Relaxed structures: Li3In2

In Li3In2, every In atom was replaced by Al or Ga. Each began in the structure of Li3In2, and the atoms and the lattice relaxed within its symmetry.

Li3In2 (R-3m), relaxed in PBEsol (VASP):
{"group": "R-3m", "cell": {"a": 4.695, "c": 14.457}, "sites": [["In", "6c", 0, 0, 0.2073], ["Li", "3a", 0, 0, 0], ["Li", "6c", 0, 0, 0.4043]]}

Li3Al2 (R-3m), relaxed in PBEsol (VASP):
{"group": "R-3m", "cell": {"a": 4.429, "c": 14.016}, "sites": [["Al", "6c", 0, 0, 0.1978], ["Li", "3a", 0, 0, 0], ["Li", "6c", 0, 0, 0.4032]]}

Li3Ga2 (R-3m), relaxed in PBEsol (VASP):
{"group": "R-3m", "cell": {"a": 4.306, "c": 13.679}, "sites": [["Ga", "6c", 0, 0, 0.1998], ["Li", "3a", 0, 0, 0], ["Li", "6c", 0, 0, 0.4039]]}

Li3Al2 (R-3m), held on the lattice of Li3In2, relaxed in PBEsol (VASP):
{"group": "R-3m", "cell": {"a": 4.695, "c": 14.458}, "sites": [["Al", "6c", 0, 0, 0.1962], ["Li", "3a", 0, 0, 0], ["Li", "6c", 0, 0, 0.4026]]}
